Relaxed structures: PtCu2Al

In PtCu2Al, every Pt atom was replaced by Rh, Pd or Ir. Each began in the structure of PtCu2Al, and the atoms and the lattice relaxed within its symmetry.

PtCu2Al (F-43m), relaxed in BEEF-vdW (VASP):
{"group": "F-43m", "cell": {"a": 6.029}, "sites": [["Al", "4d", 0.25, 0.25, 0.75], ["Cu", "4a", 0, 0, 0], ["Cu", "4c", 0.25, 0.25, 0.25], ["Pt", "4b", 0, 0, 0.5]]}

RhCu2Al (F-43m), relaxed in BEEF-vdW (VASP):
{"group": "F-43m", "cell": {"a": 5.955}, "sites": [["Al", "4d", 0.25, 0.25, 0.75], ["Cu", "4a", 0, 0, 0], ["Cu", "4c", 0.25, 0.25, 0.25], ["Rh", "4b", 0, 0, 0.5]]}

PdCu2Al (F-43m), relaxed in BEEF-vdW (VASP):
{"group": "F-43m", "cell": {"a": 6.019}, "sites": [["Al", "4d", 0.25, 0.25, 0.75], ["Cu", "4a", 0, 0, 0], ["Cu", "4c", 0.25, 0.25, 0.25], ["Pd", "4b", 0, 0, 0.5]]}

PdCu2Al (F-43m), relaxed in HSE06 (our DFT code):
{"group": "F-43m", "cell": {"a": 5.954}, "sites": [["Al", "4d", 0.25, 0.25, 0.75], ["Cu", "4a", 0, 0, 0], ["Cu", "4c", 0.25, 0.25, 0.25], ["Pd", "4b", 0, 0, 0.5]]}

IrCu2Al (F-43m), unstable to distortion according to a learned potential, relaxed in BEEF-vdW (VASP):
{"group": "F-43m", "cell": {"a": 5.972}, "sites": [["Al", "4d", 0.25, 0.25, 0.75], ["Cu", "4a", 0, 0, 0], ["Cu", "4c", 0.25, 0.25, 0.25], ["Ir", "4b", 0, 0, 0.5]]}
